Trigonal Ba2Sr3Nb4O15 from first principles

This crystal was modelled from Ba5Nb4O15 (P-3m1) by replacing 60% of the Ba by Sr in an ordered pattern.

VASP relaxed the cell in HSE06, with PBE PAW potentials (O, Sr_sv, Nb_sv, Ba_sv_GW), a 520 eV cutoff, Gaussian smearing of 0.02 eV, 25% exact exchange screened at 0.2 1/Å, and energies, forces and stresses corrected to twice the k-points along each axis by r2SCAN's change. A copy was also relaxed with r2SCAN (VASP) and the machine-learned potential MACE-MPA-0.

Computing times, on virtual CPUs of a shared Intel Xeon server
Method | k-points | One run
HSE06 (VASP) | 2×2×1 | 5.8 min on 8 CPUs
r2SCAN (VASP) | 4×4×2 | 3.2 min on 4 CPUs
r2SCAN0 (VASP) | 3×3×1 | 12 min on 8 CPUs
MACE-MPA-0 | n/a | under 1 s on 1 CPU
One run is the wall time to compute the 24-atom cell from scratch, at fixed geometry with those k-points, plus any analysis of its bands, orbitals and charges, which differs between methods. Semilocal runs correct the energies, forces and stresses of HSE06 (VASP) for a coarse k-mesh, and a single run's time leaves them out.

A machine-learned potential finds that this structure, once disturbed, distorts and gains at least 6 meV per atom. The HSE06 k-mesh is coarse, which can put its gap about 0.1 eV off.

data_Ba2Sr3Nb4O15
_symmetry_space_group_name_H-M 'P3m1'
_symmetry_Int_Tables_number 156
_cell_length_a 5.709
_cell_length_b 5.709
_cell_length_c 11.626
_cell_angle_alpha 90
_cell_angle_beta 90
_cell_angle_gamma 120
loop_
_atom_site_label
_atom_site_fract_x
_atom_site_fract_y
_atom_site_fract_z
O1 0.0001 0.5001 0.0012
O2 0.1664 0.3328 0.3883
O3 0.3329 0.1664 0.6135
O4 0.1685 0.3371 0.8074
O5 0.3373 0.1687 0.1944
Nb1 0 0 0.3173
Nb2 0 0 0.6829
Nb3 0.3333 0.6667 0.894
Nb4 0.6667 0.3333 0.1046
Ba1 0 0 0.0006
Sr1 0.3333 0.6667 0.2168
Sr2 0.6667 0.3333 0.7803
Sr3 0.3333 0.6667 0.5604
Ba2 0.6667 0.3333 0.4285

Band gap (eV): HSE06 gives 4.22, r2SCAN gives 3.15
Formation energy (eV/atom): HSE06 gives −3.077, r2SCAN gives −3.254, MACE-MPA-0 gives −3.007
Volume per atom (Å³): HSE06 gives 13.67, r2SCAN gives 13.78, MACE-MPA-0 gives 14.38
Harmonic-mean electron mass (m_e): r2SCAN gives 0.897

In HSE06 the conduction edge is mainly Nb d.